Relaxed structures: P

In pure P, every P atom was replaced by As or Sb. Each began in the structure of P, and the atoms and the lattice relaxed within its symmetry.

P (P2/m), relaxed in r2SCAN+D3(BJ) (our DFT code):
{"group": "P2/m", "cell": {"a": 4.484, "b": 3.288, "c": 5.56, "beta": 103.82}, "sites": [["P", "2m", 0.0297, 0, 0.3048], ["P", "2n", 0.3581, 0.5, 0.3043]]}

P (P2/m), relaxed in rVV10 (our DFT code):
{"group": "P2/m", "cell": {"a": 4.554, "b": 3.338, "c": 5.624, "beta": 102.63}, "sites": [["P", "2m", 0.0339, 0, 0.304], ["P", "2n", 0.364, 0.5, 0.3035]]}

P (P2/m), relaxed in BEEF-vdW (VASP):
{"group": "P2/m", "cell": {"a": 4.587, "b": 3.305, "c": 5.804, "beta": 102.82}, "sites": [["P", "2m", 0.0366, 0, 0.3135], ["P", "2n", 0.3608, 0.5, 0.313]]}

P (P2/m), relaxed in vdW-DF-cx (Quantum ESPRESSO):
{"group": "P2/m", "cell": {"a": 4.265, "b": 3.328, "c": 5.401, "beta": 103.04}, "sites": [["P", "2m", 0.0187, 0, 0.2925], ["P", "2n", 0.3705, 0.5, 0.2933]]}

P (P2/m), relaxed in r2SCAN+rVV10 (VASP):
{"group": "P2/m", "cell": {"a": 4.508, "b": 3.287, "c": 5.599, "beta": 104.0}, "sites": [["P", "2m", 0.0304, 0, 0.3066], ["P", "2n", 0.3564, 0.5, 0.3061]]}

P (P2/m), relaxed in HSE06+D3(BJ) (our DFT code):
{"group": "P2/m", "cell": {"a": 4.266, "b": 3.278, "c": 5.325, "beta": 103.65}, "sites": [["P", "2m", 0.0206, 0, 0.295], ["P", "2n", 0.365, 0.5, 0.2947]]}

P (P2/m), relaxed in vdW-DF (SIESTA):
{"group": "P2/m", "cell": {"a": 4.695, "b": 3.378, "c": 5.906, "beta": 102.41}, "sites": [["P", "2m", 0.0377, 0, 0.3124], ["P", "2n", 0.3627, 0.5, 0.3119]]}

As (C2/m), relaxed in r2SCAN+D3(BJ) (our DFT code):
{"group": "C2/m", "cell": {"a": 6.491, "b": 3.755, "c": 4.168, "beta": 121.23}, "sites": [["As", "4i", 0.2263, 0.5, 0.6785]]}

As (C2/m), relaxed in r2SCAN+rVV10 (VASP):
{"group": "C2/m", "cell": {"a": 6.512, "b": 3.769, "c": 4.178, "beta": 121.25}, "sites": [["As", "4i", 0.2264, 0.5, 0.679]]}

As (C2/m), relaxed in HSE06+D3(BJ) (our DFT code):
{"group": "C2/m", "cell": {"a": 6.451, "b": 3.731, "c": 3.975, "beta": 122.72}, "sites": [["As", "4i", 0.2297, 0.5, 0.689]]}

Sb (C2/m), relaxed in r2SCAN+D3(BJ) (our DFT code):
{"group": "C2/m", "cell": {"a": 7.497, "b": 4.308, "c": 4.552, "beta": 123.32}, "sites": [["Sb", "4i", 0.2329, 0, 0.1975]]}

Sb (C2/m), relaxed in rVV10 (our DFT code):
{"group": "C2/m", "cell": {"a": 7.68, "b": 4.389, "c": 4.693, "beta": 122.76}, "sites": [["Sb", "4i", 0.2298, 0, 0.1926]]}

Sb (C2/m), relaxed in BEEF-vdW (VASP):
{"group": "C2/m", "cell": {"a": 7.641, "b": 4.366, "c": 4.763, "beta": 121.95}, "sites": [["Sb", "4i", 0.2281, 0, 0.1882]]}

Sb (C2/m), relaxed in vdW-DF-cx (Quantum ESPRESSO):
{"group": "C2/m", "cell": {"a": 7.542, "b": 4.307, "c": 4.512, "beta": 124.04}, "sites": [["Sb", "4i", 0.2353, 0, 0.2035]]}

Sb (C2/m), relaxed in r2SCAN+rVV10 (VASP):
{"group": "C2/m", "cell": {"a": 7.53, "b": 4.319, "c": 4.563, "beta": 123.41}, "sites": [["Sb", "4i", 0.2333, 0, 0.1985]]}

Sb (C2/m), relaxed in HSE06+D3(BJ) (our DFT code):
{"group": "C2/m", "cell": {"a": 7.377, "b": 4.248, "c": 4.419, "beta": 123.98}, "sites": [["Sb", "4i", 0.2359, 0, 0.2044]]}

Sb (C2/m), relaxed in vdW-DF (SIESTA):
{"group": "C2/m", "cell": {"a": 7.721, "b": 4.44, "c": 4.949, "beta": 120.65}, "sites": [["Sb", "4i", 0.2255, 0, 0.1815]]}
